Cs3NaS4 (Immm)

This crystal was derived from Cs3NaTe4 (Immm) by replacing Te by S.

How was it computed?
VASP relaxed the cell in HSE06, with PBE PAW potentials (Na_pv, S, Cs_sv), a 450 eV cutoff, Gaussian smearing of 0.02 eV, 25% exact exchange screened at 0.2 1/Å, and energies, forces and stresses corrected to twice the k-points along each axis by r2SCAN's change. A copy was also relaxed with r2SCAN (VASP) and the machine-learned potential SevenNet-l3i5.

Computing times, on virtual CPUs of a shared Intel Xeon server
Method | k-points | One run
HSE06 (VASP) | 3×3×3 | not given
r2SCAN (VASP) | 4×4×4 | not given
rMGGAC (VASP) | 4×4×4 | not given
MS2 (GPAW) | 4×4×4 | 23 min on 2 CPUs
B1WC (VASP) | 2×2×2 | not given
SevenNet-l3i5 | n/a | under 1 s on 1 CPU
One run is the wall time to compute the 8-atom cell from scratch, at fixed geometry with those k-points, plus any analysis of its bands, orbitals and charges, which differs between methods. Semilocal runs correct the energies, forces and stresses of HSE06 (VASP) for a coarse k-mesh, and a single run's time leaves them out.

The formation energy's elemental references include the S8 molecule. The HSE06 k-mesh is coarse, which can put its gap about 0.05 eV off.

Where are the atoms?
The crystal is orthorhombic (Immm). Its primitive cell in JSON:
{"lattice_angstrom": [[0.0, 0.0, 5.3755], [0.0, 5.7437, 0.0], [-9.1514, -2.8718, -2.6877]], "species": ["Na", "S", "S", "S", "S", "Cs", "Cs", "Cs"], "fractional": [[0.5, 0.5, 0.0], [0.6182, 0.9354, 0.2363], [0.3818, 0.0646, 0.7637], [0.6182, 0.3009, 0.2363], [0.3818, 0.6991, 0.7637], [0.0, 0.0, 0.0], [0.1995, 0.6995, 0.3989], [0.8005, 0.3005, 0.6011]]}

What is known of its stability?
At 0 K, PBEsol in the program GPAW finds no imaginary vibration at the zone centre.

What does the calculation predict?
Method | Band gap (eV) | Formation energy (eV/atom) | Volume per atom (Å³) | Bulk modulus (GPa)
HSE06 | 2.37 | −0.962 | 35.32 | n/a
r2SCAN | 1.60 | −1.074 | 35.11 | n/a
SevenNet-l3i5 | n/a | −0.910 | 36.89 | 14

In HSE06 the gap is indirect. Local-orbital PBEsol+D3(BJ) in the program SIESTA disagrees on the volume per atom, giving 31.82 Å³.